Relaxed structures: Nb13Rh3

In Nb13Rh3, one Rh atom in 6 (next to 11 Nb and 3 Rh) was replaced by Pd or Pt. All runs used one cell of 32 atoms, in which the atoms and the lattice relaxed.

Nb13Rh3 (Amm2), relaxed in r2SCAN+D3(BJ)-ATM:
{"group": "Amm2", "cell": {"a": 6.532, "b": 9.162, "c": 9.091}, "sites": [["Nb", "2a", 0, 0, 0.0005], ["Nb", "2a", 0, 0, 0.494], ["Nb", "2b", 0.5, 0, 0.4978], ["Nb", "4c", 0.2511, 0, 0.7462], ["Nb", "4d", 0, 0.2492, 0.7471], ["Nb", "4e", 0.5, 0.2397, 0.2438], ["Nb", "8f", 0.2513, 0.2468, 0.9981], ["Rh", "2b", 0.5, 0, 0.9813], ["Rh", "4c", 0.2456, 0, 0.2532]]}

Nb13Rh3 (Amm2), relaxed in HSE06:
{"group": "Amm2", "cell": {"a": 6.519, "b": 9.16, "c": 9.088}, "sites": [["Nb", "2a", 0, 0, 0.0011], ["Nb", "2a", 0, 0, 0.4944], ["Nb", "2b", 0.5, 0, 0.4977], ["Nb", "4c", 0.2516, 0, 0.7463], ["Nb", "4d", 0, 0.2485, 0.7475], ["Nb", "4e", 0.5, 0.2376, 0.2436], ["Nb", "8f", 0.2514, 0.2465, 0.9982], ["Rh", "2b", 0.5, 0, 0.9786], ["Rh", "4c", 0.2422, 0, 0.2538]]}

Pd substituting for Rh (next to 11 Nb and 3 Rh) in Nb13Rh3 (Amm2), 1 in 6, relaxed in r2SCAN:
32
Lattice="-0.0024 0 -9.113 0 -9.1965 0 -6.5706 -4.5983 -4.5582" pbc="T T T"
Nb -4.928 -9.197 -11.431
Rh -4.971 -4.598 -11.359
Rh -3.277 -9.197 -9.29
Nb -6.568 -4.598 -9.166
Nb -4.92 -11.462 -9.13
Nb -4.92 -6.931 -9.13
Nb -1.651 -6.925 -9.128
Nb -3.291 -4.598 -9.124
Nb -1.651 -2.272 -9.128
Nb -3.262 -11.418 -6.89
Nb -3.262 -6.975 -6.89
Nb -0.002 -6.881 -6.863
Nb -4.925 -4.598 -6.873
Nb -1.654 -4.598 -6.865
Nb -0.002 -2.316 -6.863
Pd -4.921 -9.197 -6.836
Rh -1.591 -9.197 -6.8
Rh -3.298 -4.598 -4.725
Nb -4.921 -11.52 -4.579
Nb -3.265 -9.197 -4.562
Nb -4.921 -6.873 -4.579
Nb -1.653 -6.867 -4.573
Nb -6.563 -4.598 -4.559
Nb -0.025 -4.598 -4.562
Nb -1.653 -2.329 -4.573
Nb -1.656 -9.197 -2.306
Nb -0.013 -6.913 -2.308
Nb -3.293 -6.803 -2.332
Nb -3.293 -2.393 -2.332
Nb -0.013 -2.283 -2.308
Rh -1.645 -4.598 -2.243
Nb -0.013 -4.598 -0.061

Pd substituting for Rh (next to 11 Nb and 3 Rh) in Nb13Rh3 (Amm2), 1 in 6, relaxed in PBEsol:
32
Lattice="-0.0009 0 -9.0345 0 -9.1221 0 -6.5148 -4.561 -4.5178" pbc="T T T"
Nb -4.887 -9.122 -11.333
Rh -4.913 -4.561 -11.262
Rh -3.249 -9.122 -9.198
Nb -4.879 -11.372 -9.05
Nb -4.879 -6.872 -9.05
Nb -1.635 -6.865 -9.051
Nb -6.512 -4.561 -9.084
Nb -1.635 -2.257 -9.051
Nb -3.261 -4.561 -9.043
Nb -3.235 -11.34 -6.827
Pd -4.867 -9.122 -6.779
Nb -3.235 -6.904 -6.827
Nb -0.001 -6.828 -6.808
Nb -4.885 -4.561 -6.814
Nb -1.636 -4.561 -6.807
Nb -0.001 -2.294 -6.808
Rh -1.592 -9.122 -6.743
Rh -3.269 -4.561 -4.671
Nb -4.88 -11.425 -4.538
Nb -3.239 -9.122 -4.521
Nb -4.88 -6.82 -4.538
Nb -1.637 -6.815 -4.533
Nb -6.509 -4.561 -4.525
Nb -0.023 -4.561 -4.529
Nb -1.637 -2.307 -4.533
Nb -1.637 -9.122 -2.288
Nb -0.011 -6.854 -2.292
Nb -3.265 -6.765 -2.308
Nb -3.265 -2.357 -2.308
Nb -0.011 -2.268 -2.292
Rh -1.643 -4.561 -2.226
Nb -0.011 -4.561 -0.059

Pd substituting for Rh (next to 11 Nb and 3 Rh) in Nb13Rh3 (Amm2), 1 in 6, relaxed in r2SCAN+D3(BJ)-ATM:
32
Lattice="-0.0023 0 -9.0839 0 -9.1701 0 -6.5479 -4.5851 -4.5436" pbc="T T T"
Nb -4.912 -9.17 -11.395
Rh -4.949 -4.585 -11.325
Rh -3.266 -9.17 -9.257
Nb -4.903 -11.429 -9.1
Nb -4.903 -6.912 -9.1
Nb -1.645 -6.905 -9.099
Nb -6.545 -4.585 -9.137
Nb -3.279 -4.585 -9.095
Nb -1.645 -2.266 -9.099
Nb -3.251 -11.389 -6.868
Nb -3.251 -6.951 -6.868
Nb -4.908 -4.585 -6.851
Pd -4.9 -9.17 -6.816
Rh -1.591 -9.17 -6.781
Nb -0.002 -6.862 -6.842
Nb -1.648 -4.585 -6.843
Nb -0.002 -2.308 -6.842
Rh -3.287 -4.585 -4.706
Nb -4.904 -11.487 -4.564
Nb -4.904 -6.854 -4.564
Nb -1.647 -6.848 -4.557
Nb -1.647 -2.322 -4.557
Nb -3.255 -9.17 -4.548
Nb -6.54 -4.585 -4.546
Nb -0.025 -4.585 -4.548
Nb -1.649 -9.17 -2.299
Nb -0.012 -6.892 -2.301
Nb -3.282 -6.788 -2.325
Nb -3.282 -2.382 -2.325
Nb -0.012 -2.278 -2.301
Rh -1.643 -4.585 -2.238
Nb -0.013 -4.585 -0.06

Pd substituting for Rh (next to 11 Nb and 3 Rh) in Nb13Rh3 (Amm2), 1 in 6, relaxed in HSE06:
32
Lattice="-0.0068 0 -9.0772 0 -9.1714 0 -6.54 -4.5857 -4.5435" pbc="T T T"
Nb -6.544 -11.442 -11.377
Nb -4.908 -9.171 -11.386
Nb -6.544 -6.901 -11.377
Rh -4.971 -4.586 -11.316
Rh -3.263 -9.171 -9.27
Nb -4.899 -11.429 -9.096
Nb -4.899 -6.914 -9.096
Nb -1.646 -6.907 -9.091
Nb -6.54 -4.586 -9.129
Nb -3.279 -4.586 -9.09
Nb -1.646 -2.264 -9.091
Nb -3.247 -11.372 -6.867
Nb -3.247 -6.971 -6.867
Pd -4.918 -9.171 -6.806
Rh -1.561 -9.171 -6.774
Nb -4.902 -4.586 -6.849
Nb -1.653 -4.586 -6.837
Rh -3.289 -4.586 -4.729
Nb -4.898 -11.489 -4.562
Nb -4.898 -6.854 -4.562
Nb -1.646 -6.847 -4.556
Nb -1.646 -2.325 -4.556
Nb -3.25 -9.171 -4.545
Nb -6.53 -4.586 -4.543
Nb -0.03 -4.586 -4.544
Nb -1.653 -9.171 -2.296
Nb -0.015 -6.903 -2.296
Nb -3.278 -6.768 -2.327
Nb -3.278 -2.404 -2.327
Nb -0.015 -2.269 -2.296
Rh -1.623 -4.586 -2.232
Nb -0.018 -4.586 -0.054

Pt substituting for Rh (next to 11 Nb and 3 Rh) in Nb13Rh3 (Amm2), 1 in 6, relaxed in r2SCAN:
32
Lattice="-0.0049 0 -9.1111 0 -9.1878 0 -6.5809 -4.5939 -4.5591" pbc="T T T"
Nb -6.581 -11.471 -11.421
Nb -4.935 -9.188 -11.429
Nb -6.581 -6.904 -11.421
Rh -4.976 -4.594 -11.361
Rh -3.279 -9.188 -9.286
Nb -6.578 -4.594 -9.168
Nb -4.931 -11.447 -9.126
Nb -4.931 -6.928 -9.126
Nb -1.655 -6.919 -9.129
Nb -3.301 -4.594 -9.127
Nb -1.655 -2.269 -9.129
Nb -3.273 -11.398 -6.891
Nb -3.273 -6.977 -6.891
Nb -4.933 -4.594 -6.873
Nb -1.659 -4.594 -6.866
Pt -4.955 -9.188 -6.818
Rh -1.584 -9.188 -6.801
Rh -3.298 -4.594 -4.732
Nb -4.926 -11.507 -4.583
Nb -3.272 -9.188 -4.565
Nb -4.926 -6.868 -4.583
Nb -1.656 -6.863 -4.573
Nb -6.569 -4.594 -4.558
Nb -0.025 -4.594 -4.559
Nb -1.656 -2.325 -4.573
Nb -1.656 -9.188 -2.307
Nb -0.015 -6.906 -2.307
Nb -3.297 -6.798 -2.334
Nb -3.297 -2.39 -2.334
Nb -0.015 -2.282 -2.307
Rh -1.656 -4.594 -2.243
Nb -0.018 -4.594 -0.055

Pt substituting for Rh (next to 11 Nb and 3 Rh) in Nb13Rh3 (Amm2), 1 in 6, relaxed in PBEsol:
32
Lattice="-0.0039 0 -9.0316 0 -9.1156 0 -6.5253 -4.5578 -4.5186" pbc="T T T"
Nb -6.525 -11.383 -11.325
Nb -4.896 -9.116 -11.331
Nb -6.525 -6.849 -11.325
Rh -4.922 -4.558 -11.263
Rh -3.252 -9.116 -9.193
Nb -6.522 -4.558 -9.084
Nb -4.89 -11.361 -9.046
Nb -4.89 -6.87 -9.046
Nb -1.64 -6.861 -9.05
Nb -3.272 -4.558 -9.044
Nb -1.64 -2.254 -9.05
Nb -3.244 -11.324 -6.827
Pt -4.899 -9.116 -6.761
Nb -3.244 -6.907 -6.827
Nb -4.894 -4.558 -6.814
Nb -1.64 -4.558 -6.808
Rh -1.582 -9.116 -6.743
Rh -3.269 -4.558 -4.679
Nb -4.886 -11.415 -4.543
Nb -3.244 -9.116 -4.522
Nb -4.886 -6.817 -4.543
Nb -1.64 -6.812 -4.533
Nb -6.515 -4.558 -4.525
Nb -0.024 -4.558 -4.525
Nb -1.64 -2.304 -4.533
Nb -1.638 -9.116 -2.288
Nb -3.27 -6.76 -2.309
Nb -0.015 -6.849 -2.291
Nb -3.27 -2.355 -2.309
Nb -0.015 -2.267 -2.291
Rh -1.655 -4.558 -2.226
Nb -0.017 -4.558 -0.054

Pt substituting for Rh (next to 11 Nb and 3 Rh) in Nb13Rh3 (Amm2), 1 in 6, relaxed in r2SCAN+D3(BJ)-ATM:
32
Lattice="-0.0049 0 -9.0818 0 -9.1616 0 -6.5592 -4.5808 -4.5444" pbc="T T T"
Nb -6.559 -11.439 -11.385
Nb -4.92 -9.162 -11.393
Nb -6.559 -6.884 -11.385
Rh -4.954 -4.581 -11.326
Rh -3.269 -9.162 -9.254
Nb -4.915 -11.415 -9.096
Nb -4.915 -6.908 -9.096
Nb -1.65 -6.898 -9.099
Nb -6.556 -4.581 -9.138
Nb -3.29 -4.581 -9.097
Nb -1.65 -2.263 -9.099
Nb -3.262 -11.371 -6.869
Nb -3.262 -6.952 -6.869
Nb -4.917 -4.581 -6.851
Pt -4.932 -9.162 -6.798
Rh -1.586 -9.162 -6.781
Nb -1.652 -4.581 -6.844
Rh -3.287 -4.581 -4.713
Nb -4.91 -11.475 -4.568
Nb -4.91 -6.849 -4.568
Nb -1.65 -6.843 -4.557
Nb -1.65 -2.319 -4.557
Nb -3.261 -9.162 -4.55
Nb -6.548 -4.581 -4.544
Nb -0.025 -4.581 -4.545
Nb -1.65 -9.162 -2.3
Nb -0.015 -6.885 -2.301
Nb -3.286 -6.783 -2.326
Nb -3.286 -2.379 -2.326
Nb -0.015 -2.277 -2.301
Rh -1.655 -4.581 -2.238
Nb -0.018 -4.581 -0.055

Pt substituting for Rh (next to 11 Nb and 3 Rh) in Nb13Rh3 (Amm2), 1 in 6, relaxed in HSE06:
32
Lattice="-0.0069 0 -9.0773 0 -9.1623 0 -6.547 -4.5812 -4.5436" pbc="T T T"
Nb -6.547 -11.434 -11.378
Nb -4.911 -9.162 -11.386
Nb -6.547 -6.89 -11.378
Rh -4.97 -4.581 -11.318
Rh -3.264 -9.162 -9.266
Nb -4.907 -11.414 -9.092
Nb -4.907 -6.911 -9.092
Nb -1.648 -6.901 -9.093
Nb -6.545 -4.581 -9.131
Nb -3.285 -4.581 -9.095
Nb -1.648 -2.261 -9.093
Nb -3.257 -11.351 -6.869
Nb -3.257 -6.974 -6.869
Pt -4.953 -9.162 -6.79
Rh -1.555 -9.162 -6.775
Nb -4.906 -4.581 -6.848
Nb -1.655 -4.581 -6.84
Rh -3.284 -4.581 -4.736
Nb -4.901 -11.476 -4.567
Nb -4.901 -6.849 -4.567
Nb -1.649 -6.842 -4.556
Nb -1.649 -2.32 -4.556
Nb -3.256 -9.162 -4.549
Nb -6.534 -4.581 -4.54
Nb -0.028 -4.581 -4.544
Nb -1.652 -9.162 -2.298
Nb -0.017 -6.896 -2.295
Nb -3.28 -6.761 -2.328
Nb -3.28 -2.401 -2.328
Nb -0.017 -2.267 -2.295
Rh -1.62 -4.581 -2.231
Nb -0.021 -4.581 -0.045
